Relaxed structures: TaV5Rh2

In TaV5Rh2, one Ta atom in 4 was replaced by Mn or Mo. All runs used one cell of 32 atoms, in which the atoms and the lattice relaxed.

TaV5Rh2 (P-4m2), relaxed in PBEsol:
{"group": "P-4m2", "cell": {"a": 4.771, "c": 4.842}, "sites": [["Rh", "2g", 0, 0.5, 0.7454], ["Ta", "1a", 0, 0, 0], ["V", "1d", 0, 0, 0.5], ["V", "4k", 0.2513, 0.5, 0.2537]]}

TaV5Rh2 (P-4m2), relaxed in HSE06:
{"group": "P-4m2", "cell": {"a": 4.776, "c": 4.852}, "sites": [["Rh", "2g", 0, 0.5, 0.7451], ["Ta", "1a", 0, 0, 0], ["V", "1d", 0, 0, 0.5], ["V", "4k", 0.251, 0.5, 0.254]]}

Mn substituting for Ta in TaV5Rh2 (P-4m2), 1 in 4, spin-polarized, relaxed in PBEsol:
{"group": "I-4m2", "cell": {"a": 9.502, "c": 9.6}, "sites": [["Mn", "2a", 0, 0, 0], ["Rh", "8i", 0, 0.2469, 0.8743], ["Rh", "8i", 0, 0.2491, 0.3714], ["Ta", "2b", 0, 0, 0.5], ["Ta", "4f", 0, 0.5, 0.0002], ["V", "2c", 0, 0.5, 0.25], ["V", "2d", 0, 0.5, 0.75], ["V", "4e", 0, 0, 0.2363], ["V", "16j", 0.1254, 0.2466, 0.1251], ["V", "16j", 0.126, 0.2491, 0.6263]]}

Mn substituting for Ta in TaV5Rh2 (P-4m2), 1 in 4, spin-polarized, relaxed in r2SCAN (doubtful):
{"group": "I-4m2", "cell": {"a": 9.567, "c": 9.679}, "sites": [["Mn", "2a", 0, 0, 0], ["Rh", "8i", 0, 0.248, 0.8737], ["Rh", "8i", 0, 0.2495, 0.3718], ["Ta", "2b", 0, 0, 0.5], ["Ta", "4f", 0, 0.5, 0.0002], ["V", "2c", 0, 0.5, 0.25], ["V", "2d", 0, 0.5, 0.75], ["V", "4e", 0, 0, 0.2409], ["V", "16j", 0.1257, 0.2472, 0.1251], ["V", "16j", 0.1262, 0.2489, 0.6261]]}

Mo substituting for Ta in TaV5Rh2 (P-4m2), 1 in 4, relaxed in PBEsol:
{"group": "I-4m2", "cell": {"a": 9.528, "c": 9.657}, "sites": [["Mo", "2a", 0, 0, 0], ["Rh", "8i", 0, 0.2495, 0.3721], ["Rh", "8i", 0, 0.2496, 0.8725], ["Ta", "2b", 0, 0, 0.5], ["Ta", "4f", 0, 0.5, 0.0003], ["V", "2c", 0, 0.5, 0.25], ["V", "2d", 0, 0.5, 0.75], ["V", "4e", 0, 0, 0.2439], ["V", "16j", 0.1254, 0.2489, 0.1263], ["V", "16j", 0.1258, 0.2499, 0.6267]]}

Mo substituting for Ta in TaV5Rh2 (P-4m2), 1 in 4, relaxed in r2SCAN:
{"group": "I-4m2", "cell": {"a": 9.589, "c": 9.708}, "sites": [["Mo", "2a", 0, 0, 0], ["Rh", "8i", 0, 0.2494, 0.3722], ["Rh", "8i", 0, 0.2496, 0.8725], ["Ta", "2b", 0, 0, 0.5], ["Ta", "4f", 0, 0.5, 0.0004], ["V", "2c", 0, 0.5, 0.25], ["V", "2d", 0, 0.5, 0.75], ["V", "4e", 0, 0, 0.2437], ["V", "16j", 0.1254, 0.249, 0.1263], ["V", "16j", 0.1258, 0.2498, 0.6267]]}

Mo substituting for Ta in TaV5Rh2 (P-4m2), 1 in 4, relaxed in HSE06:
{"group": "I-4m2", "cell": {"a": 9.54, "c": 9.67}, "sites": [["Mo", "2a", 0, 0, 0], ["Rh", "8i", 0, 0.2493, 0.3722], ["Rh", "8i", 0, 0.2495, 0.8721], ["Ta", "2b", 0, 0, 0.5], ["Ta", "4f", 0, 0.5, 0.0006], ["V", "2c", 0, 0.5, 0.25], ["V", "2d", 0, 0.5, 0.75], ["V", "4e", 0, 0, 0.2434], ["V", "16j", 0.1254, 0.2488, 0.1263], ["V", "16j", 0.1258, 0.2498, 0.6269]]}
